Orthorhombic K2TlInAu4I8 from first principles

K2TlInAu4I8 was derived from RbTlAu2I4 (I222) by replacing Rb by K, then replacing 50% of the Tl by In in an ordered pattern.

Method
HSE06: hybrid DFT (VASP), gave the structure
r2SCAN: meta-GGA DFT (VASP), relaxed for itself
PET-MAD-S 1.6: machine-learned potential, relaxed for itself

Computing times, on virtual CPUs of a shared Intel Xeon server
Method | k-points | One run
HSE06 (VASP) | 2×2×2 | 8.2 min on 16 CPUs
r2SCAN (VASP) | 3×3×3 | 6.2 min on 4 CPUs
mBJ (VASP) | 3×3×3 | 11 min on 2 CPUs
MGGAC (VASP) | 3×3×3 | 9.2 min on 2 CPUs
HSEsol (VASP) | 2×2×2 | 7.6 min on 16 CPUs
G0W0@PBE (VASP) | 2×1×1 | 15 min on 16 CPUs
evGW@r2SCAN (VASP) | 2×1×1 | 40 min on 16 CPUs
PET-MAD-S 1.6 | n/a | under 1 s on 1 CPU
One run is the wall time to compute the 16-atom cell from scratch, at fixed geometry with those k-points, plus any analysis of its bands, orbitals and charges, which differs between methods. Semilocal runs correct the energies, forces and stresses of HSE06 (VASP) for a coarse k-mesh, and a single run's time leaves them out.

A machine-learned potential finds that this structure, once disturbed, distorts and gains at least 5 meV per atom. Spin-orbit coupling is left out of the properties listed below, though the crystal holds I and Tl. The formation energy's elemental references include the I2 molecule. The HSE06 k-mesh is coarse, which can put its gap about 0.05 eV off. A review of the runs doubts the band gap from G0W0@PBE (VASP) and evGW@r2SCAN (VASP), as the step to a band edge, which was taken from another method's bands, may not hold here.

Structure
The crystal is orthorhombic (P222). Its primitive cell in extended XYZ format, in Å:
16
Lattice="-8.5457 0 0 0 -8.6519 0 0 0 8.9881" pbc="T T T"
K 0 0 0
K -4.273 -4.326 4.494
I -6.726 -6.135 7.154
I -2.444 -1.8 2.674
I -6.102 -6.852 2.674
I -1.82 -2.517 7.154
I -6.726 -2.517 1.834
I -2.444 -6.852 6.314
I -6.102 -1.8 6.314
I -1.82 -6.135 1.834
Au 0 -4.326 1.584
Au -4.273 0 6.063
Au -4.273 0 2.925
Au 0 -4.326 7.404
In 0 0 4.494
Tl -4.273 -4.326 0

Stability
At 0 K, PET-MAD-S 1.6 finds no imaginary vibration at the zone centre.

Properties
Property | HSE06 | r2SCAN | PET-MAD-S 1.6
Band gap (eV) | 3.46 | 2.67 | n/a
Formation energy (eV/atom) | −0.695 | −0.740 | −0.739
Volume per atom (Å³) | 41.53 | 39.30 | 38.72
Bulk modulus (GPa) | n/a | n/a | 11

evGW@r2SCAN tends to overestimate gaps. The self-consistent evGW@r2SCAN in the program VASP gives a band gap of 4.17 eV. Local-orbital WC in the program SIESTA disagrees on the volume per atom, giving 34.42 Å³.